Relaxed structures: La3AuGa2

In La3AuGa2, a fraction x of the Au atoms was replaced by Cu. Every composition used one cell of 12 atoms with 2 of these sites, and the atoms and the lattice relaxed.

La3AuGa2 (P4/mmm), relaxed in r2SCAN (our DFT code):
{"group": "P4/mmm", "cell": {"a": 3.729, "c": 11.598}, "sites": [["Au", "1d", 0.5, 0.5, 0.5], ["Ga", "2h", 0.5, 0.5, 0.169], ["La", "1a", 0, 0, 0], ["La", "2g", 0, 0, 0.3332]]}

La3AuGa2 (P4/mmm), relaxed in PBEsol (our DFT code):
{"group": "P4/mmm", "cell": {"a": 3.723, "c": 11.041}, "sites": [["Au", "1d", 0.5, 0.5, 0.5], ["Ga", "2h", 0.5, 0.5, 0.1643], ["La", "1a", 0, 0, 0], ["La", "2g", 0, 0, 0.3307]]}

La3AuGa2 (P4/mmm), relaxed in SOGGA (VASP):
{"group": "P4/mmm", "cell": {"a": 3.706, "c": 10.977}, "sites": [["Au", "1d", 0.5, 0.5, 0.5], ["Ga", "2h", 0.5, 0.5, 0.1643], ["La", "1a", 0, 0, 0], ["La", "2g", 0, 0, 0.331]]}

La3AuGa2 (P4/mmm), relaxed in r2SCAN+SOC (our DFT code):
{"group": "P4/mmm", "cell": {"a": 3.735, "c": 11.536}, "sites": [["Au", "1d", 0.5, 0.5, 0.5], ["Ga", "2h", 0.5, 0.5, 0.1685], ["La", "1a", 0, 0, 0], ["La", "2g", 0, 0, 0.3345]]}

La3AuGa2 (P4/mmm), relaxed in HSE06 (our DFT code):
{"group": "P4/mmm", "cell": {"a": 3.733, "c": 11.635}, "sites": [["Au", "1d", 0.5, 0.5, 0.5], ["Ga", "2h", 0.5, 0.5, 0.1693], ["La", "1a", 0, 0, 0], ["La", "2g", 0, 0, 0.3324]]}

La3AuGa2 (P4/mmm), relaxed in HISS (our DFT code):
{"group": "P4/mmm", "cell": {"a": 3.717, "c": 11.794}, "sites": [["Au", "1d", 0.5, 0.5, 0.5], ["Ga", "2h", 0.5, 0.5, 0.1706], ["La", "1a", 0, 0, 0], ["La", "2g", 0, 0, 0.3331]]}

La6CuAuGa4 (I4/mmm), relaxed in PBEsol (our DFT code):
{"group": "I4/mmm", "cell": {"a": 5.171, "c": 22.619}, "sites": [["Au", "2a", 0, 0, 0], ["Cu", "2b", 0, 0, 0.5], ["Ga", "4e", 0, 0, 0.1654], ["Ga", "4e", 0, 0, 0.3355], ["La", "4d", 0, 0.5, 0.25], ["La", "8g", 0, 0.5, 0.0822]]}

La6CuAuGa4 (I4/mmm), relaxed in SOGGA (VASP):
{"group": "I4/mmm", "cell": {"a": 5.152, "c": 22.457}, "sites": [["Au", "2a", 0, 0, 0], ["Cu", "2b", 0, 0, 0.5], ["Ga", "4e", 0, 0, 0.1655], ["Ga", "4e", 0, 0, 0.3353], ["La", "4d", 0, 0.5, 0.25], ["La", "8g", 0, 0.5, 0.0822]]}

La6CuAuGa4 (I4/mmm), relaxed in r2SCAN+SOC (our DFT code):
{"group": "I4/mmm", "cell": {"a": 5.213, "c": 23.374}, "sites": [["Au", "2a", 0, 0, 0], ["Cu", "2b", 0, 0, 0.5], ["Ga", "4e", 0, 0, 0.1646], ["Ga", "4e", 0, 0, 0.3367], ["La", "4d", 0, 0.5, 0.25], ["La", "8g", 0, 0.5, 0.0812]]}

La6CuAuGa4 (I4/mmm), relaxed in HSE06 (our DFT code):
{"group": "I4/mmm", "cell": {"a": 5.227, "c": 23.486}, "sites": [["Au", "2a", 0, 0, 0], ["Cu", "2b", 0, 0, 0.5], ["Ga", "4e", 0, 0, 0.1642], ["Ga", "4e", 0, 0, 0.3368], ["La", "4d", 0, 0.5, 0.25], ["La", "8g", 0, 0.5, 0.0825]]}

La6CuAuGa4 (I4/mmm), relaxed in HISS (our DFT code):
{"group": "I4/mmm", "cell": {"a": 5.23, "c": 23.568}, "sites": [["Au", "2a", 0, 0, 0], ["Cu", "2b", 0, 0, 0.5], ["Ga", "4e", 0, 0, 0.1643], ["Ga", "4e", 0, 0, 0.3367], ["La", "4d", 0, 0.5, 0.25], ["La", "8g", 0, 0.5, 0.0826]]}

La3CuGa2 (P4/mmm), relaxed in r2SCAN (our DFT code):
{"group": "P4/mmm", "cell": {"a": 3.663, "c": 11.63}, "sites": [["Cu", "1d", 0.5, 0.5, 0.5], ["Ga", "2h", 0.5, 0.5, 0.1756], ["La", "1a", 0, 0, 0], ["La", "2g", 0, 0, 0.3414]]}

La3CuGa2 (P4/mmm), relaxed in PBEsol (our DFT code):
{"group": "P4/mmm", "cell": {"a": 3.599, "c": 11.428}, "sites": [["Cu", "1d", 0.5, 0.5, 0.5], ["Ga", "2h", 0.5, 0.5, 0.1756], ["La", "1a", 0, 0, 0], ["La", "2g", 0, 0, 0.3412]]}

La3CuGa2 (P4/mmm), relaxed in SOGGA (VASP):
{"group": "P4/mmm", "cell": {"a": 3.581, "c": 11.38}, "sites": [["Cu", "1d", 0.5, 0.5, 0.5], ["Ga", "2h", 0.5, 0.5, 0.1756], ["La", "1a", 0, 0, 0], ["La", "2g", 0, 0, 0.3411]]}

La3CuGa2 (P4/mmm), relaxed in HSE06 (our DFT code):
{"group": "P4/mmm", "cell": {"a": 3.679, "c": 11.668}, "sites": [["Cu", "1d", 0.5, 0.5, 0.5], ["Ga", "2h", 0.5, 0.5, 0.1753], ["La", "1a", 0, 0, 0], ["La", "2g", 0, 0, 0.3378]]}
